Relaxed structures: TiO2

The outermost plane of O on both faces of a (001) film of TiO2 was replaced by S or Se. The film has 18 atoms in its cell. They relaxed, at the in-plane lattice that an earlier step gave it.

A (001) film of TiO2, about 9 Å thick, relaxed in LDA (Quantum ESPRESSO):
18
Lattice="4.5432 0 0 0 4.5432 0 0 0 20.3074" pbc="T T F"
O 1.29 1.29 6.401
O 3.253 3.253 6.401
Ti 0 0 6.818
Ti 2.272 2.272 7.574
O 3.618 0.926 8.001
O 0.926 3.618 8.001
O 1.356 1.356 9.353
O 3.187 3.187 9.353
Ti 0 0 9.698
Ti 2.272 2.272 10.609
O 3.628 0.916 10.955
O 0.916 3.628 10.955
O 1.346 1.346 12.306
O 3.197 3.197 12.306
Ti 0 0 12.733
Ti 2.272 2.272 13.49
O 3.562 0.981 13.906
O 0.981 3.562 13.906

A (001) film of TiO2, about 9 Å thick, with S for the outermost O, relaxed in LDA (Quantum ESPRESSO):
18
Lattice="4.5432 0 0 0 4.5432 0 0 0 20.4762" pbc="T T F"
S 1.328 1.328 5.796
S 3.215 3.215 5.796
Ti 0 0 6.899
Ti 2.272 2.272 7.753
O 3.605 0.938 8.13
O 0.938 3.605 8.13
O 1.362 1.362 9.428
O 3.181 3.181 9.428
Ti 0 0 9.744
Ti 2.272 2.272 10.732
O 3.634 0.909 11.048
O 0.909 3.634 11.048
O 1.333 1.333 12.346
O 3.21 3.21 12.346
Ti 0 0 12.723
Ti 2.272 2.272 13.577
S 3.6 0.944 14.68
S 0.944 3.6 14.68

A (001) film of TiO2, about 9 Å thick, with Se for the outermost O, spin-polarized, relaxed in LDA (Quantum ESPRESSO):
18
Lattice="4.5432 0 0 0 4.5432 0 0 0 20.4762" pbc="T T F"
Se 1.294 1.294 5.497
Se 3.25 3.25 5.497
Ti 0 0 6.878
Ti 2.272 2.272 7.889
O 3.602 0.941 8.118
O 0.941 3.602 8.118
O 1.353 1.353 9.415
O 3.191 3.191 9.415
Ti 0 0 9.715
Ti 2.272 2.272 10.761
O 3.624 0.919 11.061
O 0.919 3.624 11.061
O 1.33 1.33 12.358
O 3.213 3.213 12.358
Ti 0 0 12.587
Ti 2.272 2.272 13.598
Se 3.565 0.978 14.979
Se 0.978 3.565 14.979
